Relaxed structures: CaPbC4N4S4

In CaPbC4N4S4, every Pb atom was replaced by Sr, Cd, Sn or Ba. Each began in the structure of CaPbC4N4S4, and the atoms and the lattice relaxed within its symmetry.

SrCaC4N4S4 (C2), relaxed in PBEsol:
{"group": "C2", "cell": {"a": 9.83, "b": 6.418, "c": 7.834, "beta": 90.43}, "sites": [["C", "4c", 0.1187, 0.364, 0.6542], ["C", "4c", 0.1199, 0.6364, 0.1431], ["Ca", "2a", 0, 0.0867, 0], ["N", "4c", 0.0585, 0.2209, 0.7128], ["N", "4c", 0.06, 0.7869, 0.1889], ["S", "4c", 0.2026, 0.5572, 0.5725], ["S", "4c", 0.2047, 0.4357, 0.0769], ["Sr", "2b", 0, 0.9112, 0.5]]}

SrCaC4N4S4 (C2), relaxed in r2SCAN:
{"group": "C2", "cell": {"a": 9.917, "b": 6.5, "c": 7.945, "beta": 90.24}, "sites": [["C", "4c", 0.1168, 0.3595, 0.6533], ["C", "4c", 0.1179, 0.641, 0.1417], ["Ca", "2a", 0, 0.0894, 0], ["N", "4c", 0.0577, 0.2191, 0.7113], ["N", "4c", 0.0592, 0.7886, 0.1874], ["S", "4c", 0.1995, 0.5497, 0.5717], ["S", "4c", 0.2015, 0.4433, 0.0752], ["Sr", "2b", 0, 0.9083, 0.5]]}

CaCdC4N4S4 (C2), relaxed in HSE06 (doubtful: two programs disagree under PBEsol):
{"group": "C2", "cell": {"a": 14.747, "b": 5.592, "c": 7.288, "beta": 96.11}, "sites": [["C", "4c", 0.094, 0.6148, 0.8699], ["C", "4c", 0.1063, 0.3842, 0.3689], ["Ca", "2b", 0, 0.8962, 0.5], ["Cd", "2a", 0, 0.116, 0], ["N", "4c", 0.0578, 0.7976, 0.8296], ["N", "4c", 0.0656, 0.2071, 0.3287], ["S", "4c", 0.1449, 0.3627, 0.9183], ["S", "4c", 0.1621, 0.6275, 0.4207]]}

CaCdC4N4S4 (C2), relaxed in PBEsol (doubtful: two programs disagree under PBEsol):
{"group": "C2", "cell": {"a": 13.948, "b": 5.494, "c": 7.077, "beta": 96.98}, "sites": [["C", "4c", 0.1015, 0.6034, 0.8687], ["C", "4c", 0.1105, 0.3967, 0.3632], ["Ca", "2b", 0, 0.9041, 0.5], ["Cd", "2a", 0, 0.1059, 0], ["N", "4c", 0.0609, 0.7907, 0.8282], ["N", "4c", 0.0657, 0.2154, 0.3205], ["S", "4c", 0.157, 0.3483, 0.9146], ["S", "4c", 0.172, 0.6405, 0.4177]]}

CaCdC4N4S4 (C2), relaxed in r2SCAN (doubtful: two programs disagree under PBEsol):
{"group": "C2", "cell": {"a": 14.022, "b": 5.542, "c": 7.138, "beta": 98.68}, "sites": [["C", "4c", 0.1025, 0.6056, 0.8745], ["C", "4c", 0.1097, 0.3945, 0.3676], ["Ca", "2b", 0, 0.9023, 0.5], ["Cd", "2a", 0, 0.1066, 0], ["N", "4c", 0.0623, 0.7903, 0.8333], ["N", "4c", 0.0658, 0.215, 0.3249], ["S", "4c", 0.1578, 0.3527, 0.9217], ["S", "4c", 0.1706, 0.6374, 0.4217]]}

CaSnC4N4S4 (C2), relaxed in PBEsol:
{"group": "C2", "cell": {"a": 9.619, "b": 6.357, "c": 7.803, "beta": 90.78}, "sites": [["C", "4c", 0.1177, 0.3656, 0.6508], ["C", "4c", 0.1196, 0.6362, 0.1473], ["Ca", "2a", 0, 0.0888, 0], ["N", "4c", 0.0569, 0.2206, 0.7102], ["N", "4c", 0.058, 0.789, 0.191], ["S", "4c", 0.2034, 0.5605, 0.5686], ["S", "4c", 0.2063, 0.4338, 0.0822], ["Sn", "2b", 0, 0.8998, 0.5]]}

CaSnC4N4S4 (C2), relaxed in r2SCAN:
{"group": "C2", "cell": {"a": 9.891, "b": 6.437, "c": 7.981, "beta": 91.16}, "sites": [["C", "4c", 0.111, 0.3709, 0.6579], ["C", "4c", 0.1211, 0.6392, 0.1471], ["Ca", "2a", 0, 0.0875, 0], ["N", "4c", 0.0558, 0.2357, 0.7272], ["N", "4c", 0.0595, 0.7861, 0.1923], ["S", "4c", 0.1943, 0.5545, 0.563], ["S", "4c", 0.206, 0.4425, 0.0816], ["Sn", "2b", 0, 0.8547, 0.5]]}

BaCaC4N4S4 (C2), relaxed in PBEsol:
{"group": "C2", "cell": {"a": 10.209, "b": 6.445, "c": 8.085, "beta": 90.2}, "sites": [["Ba", "2a", 0, 0.0872, 0], ["C", "4c", 0.1199, 0.6378, 0.8388], ["C", "4c", 0.1212, 0.3612, 0.3615], ["Ca", "2b", 0, 0.9123, 0.5], ["N", "4c", 0.0622, 0.7733, 0.7711], ["N", "4c", 0.0632, 0.2085, 0.3229], ["S", "4c", 0.1991, 0.4546, 0.9341], ["S", "4c", 0.2034, 0.5649, 0.4175]]}

BaCaC4N4S4 (C2), relaxed in r2SCAN:
{"group": "C2", "cell": {"a": 10.272, "b": 6.551, "c": 8.2, "beta": 90.15}, "sites": [["Ba", "2a", 0, 0.0906, 0], ["C", "4c", 0.1175, 0.6427, 0.8384], ["C", "4c", 0.1194, 0.3562, 0.3636], ["Ca", "2b", 0, 0.9101, 0.5], ["N", "4c", 0.0606, 0.7752, 0.7722], ["N", "4c", 0.0625, 0.2071, 0.3246], ["S", "4c", 0.196, 0.4626, 0.9321], ["S", "4c", 0.2004, 0.5558, 0.4211]]}

CaSnC4N4S4 (C2), held on the lattice of CaPbC4N4S4, relaxed in HSE06 (doubtful: two programs disagree under PBEsol):
{"group": "C2", "cell": {"a": 10.047, "b": 6.432, "c": 8.118, "beta": 90.11}, "sites": [["C", "4c", 0.1099, 0.628, 0.8398], ["C", "4c", 0.1218, 0.3595, 0.3526], ["Ca", "2b", 0, 0.9141, 0.5], ["N", "4c", 0.0579, 0.7594, 0.765], ["N", "4c", 0.0605, 0.2136, 0.308], ["S", "4c", 0.1903, 0.4482, 0.9431], ["S", "4c", 0.2064, 0.557, 0.4169], ["Sn", "2a", 0, 0.1546, 0]]}

CaSnC4N4S4 (C2), held on the lattice of CaPbC4N4S4, relaxed in PBEsol (doubtful: two programs disagree under PBEsol):
{"group": "C2", "cell": {"a": 9.741, "b": 6.381, "c": 7.896, "beta": 90.67}, "sites": [["C", "4c", 0.1154, 0.368, 0.6535], ["C", "4c", 0.1205, 0.6377, 0.1474], ["Ca", "2a", 0, 0.088, 0], ["N", "4c", 0.0577, 0.2265, 0.7187], ["N", "4c", 0.0589, 0.789, 0.1921], ["S", "4c", 0.1997, 0.5583, 0.5638], ["S", "4c", 0.2062, 0.4368, 0.0819], ["Sn", "2b", 0, 0.8796, 0.5]]}

CaSnC4N4S4 (C2), held on the lattice of CaPbC4N4S4, relaxed in r2SCAN (doubtful: two programs disagree under PBEsol):
{"group": "C2", "cell": {"a": 9.852, "b": 6.456, "c": 7.998, "beta": 90.59}, "sites": [["C", "4c", 0.1113, 0.3706, 0.6575], ["C", "4c", 0.1208, 0.6396, 0.1466], ["Ca", "2a", 0, 0.087, 0], ["N", "4c", 0.0562, 0.2355, 0.7273], ["N", "4c", 0.059, 0.7864, 0.1922], ["S", "4c", 0.1946, 0.5539, 0.5618], ["S", "4c", 0.206, 0.4433, 0.0805], ["Sn", "2b", 0, 0.8546, 0.5]]}
